CH7In3O (P-1)

This crystal was built from CH7B3O (P1) by replacing B by Ga, then replacing Ga by In.

The geometry is from rVV10 (our DFT code, 420 eV cutoff) under symmetry constraints. Single-point runs followed with the hybrid HSE06+D3(BJ) (VASP).

Computing times, on virtual CPUs of a shared AMD EPYC server
Method | k-points | One run
rVV10 (our DFT code) | 3×3×3 | 46 s on 1 CPU
MGGAC (VASP) | 3×3×3 | not given
r2SCAN+D3(BJ) (VASP) | 3×3×3 | not given
DD-r2SCANH (VASP) | 2×2×1 | not given
HSE06+D3(BJ) (VASP) | 2×2×1 | not given
One run is the wall time to compute the 24-atom cell from scratch, at fixed geometry with those k-points, plus any analysis of its bands, orbitals and charges, which differs between methods. One run of DD-r2SCANH (VASP) leaves out the run for its permittivity.

An atom moved by 1.2 Å as the cell relaxed, so its bonds may not be those that it was built with. The cell's proportions changed by 51% as it relaxed. The formation energy's elemental references include diamond-cubic C.

data_CH7In3O
_symmetry_space_group_name_H-M 'P-1'
_symmetry_Int_Tables_number 2
_cell_length_a 5.592
_cell_length_b 8.13
_cell_length_c 9.35
_cell_angle_alpha 71.25
_cell_angle_beta 74.47
_cell_angle_gamma 89.91
loop_
_atom_site_label
_atom_site_fract_x
_atom_site_fract_y
_atom_site_fract_z
H1 0.2627 0.5255 0.0839
H2 0.0329 0.8502 0.0932
H3 0.2232 0.2991 0.3955
H4 0.9525 0.2334 0.1652
H5 0.145 0.9448 0.3762
H6 0.3061 0.1119 0.6121
H7 0.4819 0.7892 0.1618
In1 0.7082 0.2336 0.0027
In2 0.2255 0.2731 0.2175
In3 0.5426 0.0899 0.7025
C1 0.7129 0.496 0.2854
O1 0.2625 0.5284 0.5925

Method | Band gap (eV) | Formation energy (eV/atom) | Volume per atom (Å³) | Bulk modulus (GPa)
rVV10 | 1.63 | 0.212 | 16.09 | 9
HSE06+D3(BJ) | 2.35 | n/a | n/a | n/a

In rVV10 the gap is nearly direct; the valence edge is mainly In p and H s; the conduction edge is mainly In p and In s. The hybrid DD-r2SCANH in the program VASP disagrees on the band gap, giving 3.04 eV. The hybrid HSE06+D3(BJ) in our DFT code has no result, as it relaxes the parent to another structure. The machine-learned potential MACE-MPA-0+D3(BJ) has no result, as it relaxes the parent to another structure.

At 0 K, rVV10 finds a vibration that is very soft or unstable. In rVV10 it is unstable against its elements.